Relaxed structures: YScAl2O6

Biaxial strain was applied to YScAl2O6 in the (10-10) plane. Positive strain is tensile. The atoms and the rest of the lattice relaxed, so that the only stress is the imposed one.

YScAl2O6 (P-3m1), -2.4% biaxial strain in the (10-10) plane, relaxed in r2SCAN (VASP):
{"group": "C2/m", "cell": {"a": 5.916, "b": 3.254, "c": 11.206, "beta": 90.22}, "sites": [["Al", "4i", 0.163, 0.5, 0.2429], ["O", "4i", 0.0065, 0, 0.7573], ["O", "4i", 0.1691, 0.5, 0.0828], ["O", "4i", 0.1716, 0.5, 0.4037], ["Sc", "2a", 0, 0, 0], ["Y", "2c", 0, 0, 0.5]]}

YScAl2O6 (P-3m1), -2.4% biaxial strain in the (10-10) plane, relaxed in PBEsol (GPAW):
{"group": "C2/m", "cell": {"a": 5.911, "b": 3.251, "c": 11.185, "beta": 90.22}, "sites": [["Al", "4i", 0.1632, 0.5, 0.2429], ["O", "4i", 0.007, 0, 0.7573], ["O", "4i", 0.1691, 0.5, 0.0814], ["O", "4i", 0.1716, 0.5, 0.4052], ["Sc", "2a", 0, 0, 0], ["Y", "2c", 0, 0, 0.5]]}

YScAl2O6 (P-3m1), -1.2% biaxial strain in the (10-10) plane, relaxed in r2SCAN (VASP):
{"group": "C2/m", "cell": {"a": 5.844, "b": 3.294, "c": 11.343, "beta": 90.11}, "sites": [["Al", "4i", 0.1649, 0.5, 0.243], ["O", "4i", 0.0033, 0, 0.7571], ["O", "4i", 0.1679, 0.5, 0.0834], ["O", "4i", 0.1691, 0.5, 0.4033], ["Sc", "2a", 0, 0, 0], ["Y", "2c", 0, 0, 0.5]]}

YScAl2O6 (P-3m1), -1.2% biaxial strain in the (10-10) plane, relaxed in PBEsol (GPAW):
{"group": "C2/m", "cell": {"a": 5.839, "b": 3.291, "c": 11.323, "beta": 90.11}, "sites": [["Al", "4i", 0.165, 0.5, 0.243], ["O", "4i", 0.0036, 0, 0.7572], ["O", "4i", 0.1679, 0.5, 0.082], ["O", "4i", 0.1691, 0.5, 0.4048], ["Sc", "2a", 0, 0, 0], ["Y", "2c", 0, 0, 0.5]]}

YScAl2O6 (P-3m1), +1.2% biaxial strain in the (10-10) plane, relaxed in r2SCAN (VASP):
{"group": "C2/m", "cell": {"a": 5.709, "b": 3.374, "c": 11.619, "beta": 90.11}, "sites": [["Al", "4i", 0.1681, 0.5, 0.7567], ["O", "4i", 0.0033, 0, 0.7568], ["O", "4i", 0.1642, 0.5, 0.5973], ["O", "4i", 0.1654, 0.5, 0.9154], ["Sc", "2a", 0, 0, 0], ["Y", "2c", 0, 0, 0.5]]}

YScAl2O6 (P-3m1), +1.2% biaxial strain in the (10-10) plane, relaxed in PBEsol (GPAW):
{"group": "C2/m", "cell": {"a": 5.703, "b": 3.371, "c": 11.598, "beta": 90.11}, "sites": [["Al", "4i", 0.1683, 0.5, 0.7568], ["O", "4i", 0.0038, 0, 0.7569], ["O", "4i", 0.1643, 0.5, 0.5959], ["O", "4i", 0.1655, 0.5, 0.9169], ["Sc", "2a", 0, 0, 0], ["Y", "2c", 0, 0, 0.5]]}

YScAl2O6 (P-3m1), +2.4% biaxial strain in the (10-10) plane, relaxed in r2SCAN (VASP):
{"group": "C2/m", "cell": {"a": 5.643, "b": 3.414, "c": 11.757, "beta": 90.21}, "sites": [["Al", "4i", 0.1697, 0.5, 0.7568], ["O", "4i", 0.007, 0, 0.7568], ["O", "4i", 0.1618, 0.5, 0.5977], ["O", "4i", 0.1642, 0.5, 0.9151], ["Sc", "2a", 0, 0, 0], ["Y", "2c", 0, 0, 0.5]]}

YScAl2O6 (P-3m1), +2.4% biaxial strain in the (10-10) plane, relaxed in PBEsol (GPAW):
{"group": "C2/m", "cell": {"a": 5.637, "b": 3.411, "c": 11.735, "beta": 90.22}, "sites": [["Al", "4i", 0.1699, 0.5, 0.7566], ["O", "4i", 0.0078, 0, 0.7567], ["O", "4i", 0.1619, 0.5, 0.5962], ["O", "4i", 0.1644, 0.5, 0.9163], ["Sc", "2a", 0, 0, 0], ["Y", "2c", 0, 0, 0.5]]}

YScAl2O6 (P-3m1), +2.4% biaxial strain in the (10-10) plane, other dimensions held, relaxed in r2SCAN (VASP):
{"group": "C2/m", "cell": {"a": 5.775, "b": 3.414, "c": 11.757, "beta": 90.0}, "sites": [["Al", "4i", 0.1685, 0.5, 0.2433], ["O", "4i", 0.0033, 0, 0.2432], ["O", "4i", 0.1643, 0.5, 0.4029], ["O", "4i", 0.1658, 0.5, 0.0847], ["Sc", "2a", 0, 0, 0], ["Y", "2c", 0, 0, 0.5]]}

YScAl2O6 (P-3m1), +2.4% biaxial strain in the (10-10) plane, other dimensions held, relaxed in PBEsol (GPAW):
{"group": "C2/m", "cell": {"a": 5.77, "b": 3.411, "c": 11.735, "beta": 90.0}, "sites": [["Al", "4i", 0.1687, 0.5, 0.2434], ["O", "4i", 0.0038, 0, 0.2433], ["O", "4i", 0.1644, 0.5, 0.4044], ["O", "4i", 0.166, 0.5, 0.0833], ["Sc", "2a", 0, 0, 0], ["Y", "2c", 0, 0, 0.5]]}
